Relaxed structures: SnSi5C6

In SnSi5C6, every Sn atom was replaced by Ge or Ta. Each began in the structure of SnSi5C6, and the atoms and the lattice relaxed within its symmetry.

TaSi5C6 (P3m1), relaxed in r2SCAN (VASP):
{"group": "P3m1", "cell": {"a": 3.119, "c": 15.641}, "sites": [["C", "1a", 0, 0, 0.2053], ["C", "1a", 0, 0, 0.5256], ["C", "1b", "1/3", "2/3", 0.3654], ["C", "1b", "1/3", "2/3", 0.8839], ["C", "1c", "2/3", "1/3", 0.0449], ["C", "1c", "2/3", "1/3", 0.7247], ["Si", "1a", 0, 0, 0.3269], ["Si", "1b", "1/3", "2/3", 0.0057], ["Si", "1b", "1/3", "2/3", 0.488], ["Si", "1c", "2/3", "1/3", 0.1665], ["Si", "1c", "2/3", "1/3", 0.8451], ["Ta", "1a", 0, 0, 0.664]]}
